Computed properties of TaV3O8 (Pmmm)

TaV3O8 was derived from TaNb3O8 (Pmmm; itself made from NbO2 by substitution) by replacing Nb by V.

VASP relaxed the cell in PBE, with PBE PAW potentials (O, V_sv, Ta_pv), a 520 eV cutoff, Gaussian smearing of 0.1 eV. A copy was also relaxed with the machine-learned potential PET-OMat-S.

Computing times, on virtual CPUs of a shared server
Method | k-points | One run
PBE (VASP) | 11×5×5 | 2.6 min on 8 CPUs
PET-OMat-S | n/a | under 1 s on 1 CPU
One run is the wall time to compute the 12-atom cell from scratch, at fixed geometry with those k-points, plus any analysis of its bands, orbitals and charges, which differs between methods.

The density of states is a broadened average over interpolated bands, and can be 20% or more from the value at the Fermi level itself. PBE often misses the gap of magnetic compounds like this one. The spins were started parallel, and another order may lie lower.

data_TaV3O8
_symmetry_space_group_name_H-M 'Pmmm'
_symmetry_Int_Tables_number 47
_cell_length_a 2.955
_cell_length_b 6.559
_cell_length_c 6.6
_cell_angle_alpha 90
_cell_angle_beta 90
_cell_angle_gamma 90
loop_
_atom_site_label
_atom_site_fract_x
_atom_site_fract_y
_atom_site_fract_z
O1 0 0 0.3003
O2 0.5 0.3015 0.5
O3 0 0.5 0.1997
O4 0.5 0.1959 0
V1 0 0 0
V2 0.5 0.5 0
V3 0 0.5 0.5
Ta1 0.5 0 0.5

At 0 K, PET-OMat-S finds it unstable, with imaginary vibration at the zone centre (down to 53i cm⁻¹).

Property | PBE | PET-OMat-S
Formation energy (eV/atom) | −2.458 | n/a
Spin moment per atom (μB) | 0.33 | n/a
Volume per atom (Å³) | 10.66 | 10.92
Bulk modulus (GPa) | n/a | 219
Density of states within 0.4 eV of E_F (states/eV per atom) | 0.54 | n/a

It has no band gap in PBE, and the states at the Fermi level are mainly V d.